Computed properties of Li2Ga2Se3S (Cm)

This crystal was derived from LiGaS2 (R3m; itself made from ZnTe by substitution) by replacing 75% of the S by Se in an ordered pattern.

We optimised the atoms and lattice with plane-wave PBEsol in GPAW, keeping the symmetry. We then ran r2SCAN (VASP) on the result. For comparison we relaxed it with the machine-learned potential PET-OMAD-S.

Computing times, on virtual CPUs of a shared server
Method | k-points | One run
PBEsol (GPAW) | 7×4×7 | 3.1 min on 2 CPUs
r2SCAN (VASP) | 7×4×7 | not given
PET-OMAD-S | n/a | under 1 s on 1 CPU
One run is the wall time to compute the 8-atom cell from scratch, at fixed geometry with those k-points, plus any analysis of its bands, orbitals and charges, which differs between methods.

The formation energy's elemental references include the S8 molecule.

The crystal is monoclinic (Cm). Its primitive cell in POSCAR format:
Li2Ga2Se3S
1.0
-3.9394 0 0
0 -6.8141 -0.0024
1.9697 1.138 6.6198
Li Se S Ga
2 3 1 2
Direct
0.3587 0.1203 0.7173
0.8733 0.6227 0.7466
0.3116 0.4412 0.6232
0.8097 0.932 0.6195
0.5569 0.1866 0.1138
0.0639 0.6875 0.1278
0.1388 0.3866 0.2777
0.6371 0.8731 0.2741

Property | PBEsol | PET-OMAD-S | r2SCAN
Band gap (eV) | 0.00 | n/a | 0.23
Formation energy (eV/atom) | −0.782 | −0.792 | n/a
Volume per atom (Å³) | 22.21 | 22.01 | n/a
Bulk modulus (GPa) | 39 | 37 | n/a

It has no band gap in PBEsol.

At 0 K, PBEsol finds no imaginary vibration at the zone centre. Its PBEsol energy of mixing from LiGaS2 and LiGaSe2 in the R3m structure is +27 meV/atom.